Relaxed structures: Rh5Co

In Rh5Co, every Co atom was replaced by Mn, Ni or Cu. Each began in the structure of Rh5Co, and the atoms and the lattice relaxed within its symmetry.

Rh5Co (P-3m1), spin-polarized, relaxed in optPBE-vdW (VASP):
{"group": "P-3m1", "cell": {"a": 2.698, "c": 13.086}, "sites": [["Co", "1a", 0, 0, 0], ["Rh", "1b", 0, 0, 0.5], ["Rh", "2d", "1/3", "2/3", 0.1584], ["Rh", "2d", "1/3", "2/3", 0.6696]]}

Rh5Co (P-3m1), spin-polarized, relaxed in rVV10 (our DFT code):
{"group": "P-3m1", "cell": {"a": 2.714, "c": 13.164}, "sites": [["Co", "1a", 0, 0, 0], ["Rh", "1b", 0, 0, 0.5], ["Rh", "2d", "1/3", "2/3", 0.1583], ["Rh", "2d", "1/3", "2/3", 0.6696]]}

Rh5Co (P-3m1), spin-polarized, relaxed in HSE06 (our DFT code) (doubtful):
{"group": "P-3m1", "cell": {"a": 2.677, "c": 12.953}, "sites": [["Co", "1a", 0, 0, 0], ["Rh", "1b", 0, 0, 0.5], ["Rh", "2d", "1/3", "2/3", 0.1613], ["Rh", "2d", "1/3", "2/3", 0.6675]]}

Rh5Mn (P-3m1), spin-polarized, relaxed in optPBE-vdW (VASP) (doubtful):
{"group": "P-3m1", "cell": {"a": 2.703, "c": 13.115}, "sites": [["Mn", "1a", 0, 0, 0], ["Rh", "1b", 0, 0, 0.5], ["Rh", "2d", "1/3", "2/3", 0.1571], ["Rh", "2d", "1/3", "2/3", 0.6686]]}

Rh5Mn (P-3m1), spin-polarized, relaxed in rVV10 (our DFT code):
{"group": "P-3m1", "cell": {"a": 2.716, "c": 13.189}, "sites": [["Mn", "1a", 0, 0, 0], ["Rh", "1b", 0, 0, 0.5], ["Rh", "2d", "1/3", "2/3", 0.1567], ["Rh", "2d", "1/3", "2/3", 0.6688]]}

Rh5Mn (P-3m1), spin-polarized, relaxed in HSE06 (our DFT code) (doubtful):
{"group": "P-3m1", "cell": {"a": 2.711, "c": 12.998}, "sites": [["Mn", "1a", 0, 0, 0], ["Rh", "1b", 0, 0, 0.5], ["Rh", "2d", "1/3", "2/3", 0.1646], ["Rh", "2d", "1/3", "2/3", 0.6661]]}

Rh5Ni (P-3m1), spin-polarized, relaxed in optPBE-vdW (VASP):
{"group": "P-3m1", "cell": {"a": 2.702, "c": 13.049}, "sites": [["Ni", "1a", 0, 0, 0], ["Rh", "1b", 0, 0, 0.5], ["Rh", "2d", "1/3", "2/3", 0.1591], ["Rh", "2d", "1/3", "2/3", 0.6703]]}

Rh5Ni (P-3m1), spin-polarized, relaxed in rVV10 (our DFT code):
{"group": "P-3m1", "cell": {"a": 2.717, "c": 13.125}, "sites": [["Ni", "1a", 0, 0, 0], ["Rh", "1b", 0, 0, 0.5], ["Rh", "2d", "1/3", "2/3", 0.1588], ["Rh", "2d", "1/3", "2/3", 0.6703]]}

Rh5Ni (P-3m1), spin-polarized, relaxed in HSE06 (our DFT code):
{"group": "P-3m1", "cell": {"a": 2.666, "c": 12.988}, "sites": [["Ni", "1a", 0, 0, 0], ["Rh", "1b", 0, 0, 0.5], ["Rh", "2d", "1/3", "2/3", 0.163], ["Rh", "2d", "1/3", "2/3", 0.6675]]}

Rh5Cu (P-3m1), relaxed in PBEsol (VASP):
{"group": "P-3m1", "cell": {"a": 2.665, "c": 12.913}, "sites": [["Cu", "1a", 0, 0, 0], ["Rh", "1b", 0, 0, 0.5], ["Rh", "2d", "1/3", "2/3", 0.163], ["Rh", "2d", "1/3", "2/3", 0.6691]]}

Rh5Cu (P-3m1), relaxed in optPBE-vdW (VASP):
{"group": "P-3m1", "cell": {"a": 2.71, "c": 13.14}, "sites": [["Cu", "1a", 0, 0, 0], ["Rh", "1b", 0, 0, 0.5], ["Rh", "2d", "1/3", "2/3", 0.1634], ["Rh", "2d", "1/3", "2/3", 0.6688]]}

Rh5Cu (P-3m1), relaxed in rVV10 (our DFT code):
{"group": "P-3m1", "cell": {"a": 2.726, "c": 13.198}, "sites": [["Cu", "1a", 0, 0, 0], ["Rh", "1b", 0, 0, 0.5], ["Rh", "2d", "1/3", "2/3", 0.1626], ["Rh", "2d", "1/3", "2/3", 0.6692]]}

Rh5Cu (P-3m1), relaxed in HSE06 (our DFT code):
{"group": "P-3m1", "cell": {"a": 2.666, "c": 12.973}, "sites": [["Cu", "1a", 0, 0, 0], ["Rh", "1b", 0, 0, 0.5], ["Rh", "2d", "1/3", "2/3", 0.1649], ["Rh", "2d", "1/3", "2/3", 0.6683]]}
